Relaxed structures: WMo

A uniaxial stress strained WMo along [010]. Positive strain is tensile. The atoms and the rest of the lattice relaxed, so that the only stress is the imposed one.

WMo (Amm2), relaxed in PBEsol (GPAW):
{"group": "Amm2", "cell": {"a": 4.445, "b": 3.142, "c": 13.327}, "sites": [["Mo", "2a", 0, 0, 0.0003], ["Mo", "2a", 0, 0, 0.6666], ["Mo", "2b", 0.5, 0, 0.1664], ["W", "2a", 0, 0, 0.3332], ["W", "2b", 0.5, 0, 0.5003], ["W", "2b", 0.5, 0, 0.8332]]}

WMo (Amm2), -1.5% uniaxial strain along [010], relaxed in PBEsol (GPAW):
{"group": "Amm2", "cell": {"a": 4.463, "b": 3.095, "c": 13.384}, "sites": [["Mo", "2a", 0, 0, 0.0004], ["Mo", "2a", 0, 0, 0.6665], ["Mo", "2b", 0.5, 0, 0.1664], ["W", "2a", 0, 0, 0.3332], ["W", "2b", 0.5, 0, 0.5004], ["W", "2b", 0.5, 0, 0.8331]]}

WMo (Amm2), -0.75% uniaxial strain along [010], relaxed in PBEsol (GPAW):
{"group": "Amm2", "cell": {"a": 4.454, "b": 3.118, "c": 13.354}, "sites": [["Mo", "2a", 0, 0, 0.0004], ["Mo", "2a", 0, 0, 0.6665], ["Mo", "2b", 0.5, 0, 0.1664], ["W", "2a", 0, 0, 0.3332], ["W", "2b", 0.5, 0, 0.5004], ["W", "2b", 0.5, 0, 0.8331]]}

WMo (Amm2), +0.75% uniaxial strain along [010], relaxed in PBEsol (GPAW):
{"group": "Amm2", "cell": {"a": 4.436, "b": 3.165, "c": 13.3}, "sites": [["Mo", "2a", 0, 0, 0.0003], ["Mo", "2a", 0, 0, 0.6666], ["Mo", "2b", 0.5, 0, 0.1664], ["W", "2a", 0, 0, 0.3332], ["W", "2b", 0.5, 0, 0.5003], ["W", "2b", 0.5, 0, 0.8332]]}

WMo (Amm2), +1.5% uniaxial strain along [010], relaxed in PBEsol (GPAW):
{"group": "Amm2", "cell": {"a": 4.427, "b": 3.189, "c": 13.275}, "sites": [["Mo", "2a", 0, 0, 0.0003], ["Mo", "2a", 0, 0, 0.6666], ["Mo", "2b", 0.5, 0, 0.1664], ["W", "2a", 0, 0, 0.3332], ["W", "2b", 0.5, 0, 0.5003], ["W", "2b", 0.5, 0, 0.8332]]}

WMo (Amm2), +1.5% uniaxial strain along [010], other dimensions held, relaxed in PBEsol (GPAW):
{"group": "Amm2", "cell": {"a": 4.445, "b": 3.189, "c": 13.327}, "sites": [["Mo", "2a", 0, 0, 0.0003], ["Mo", "2a", 0, 0, 0.6666], ["Mo", "2b", 0.5, 0, 0.1664], ["W", "2a", 0, 0, 0.3332], ["W", "2b", 0.5, 0, 0.5003], ["W", "2b", 0.5, 0, 0.8332]]}
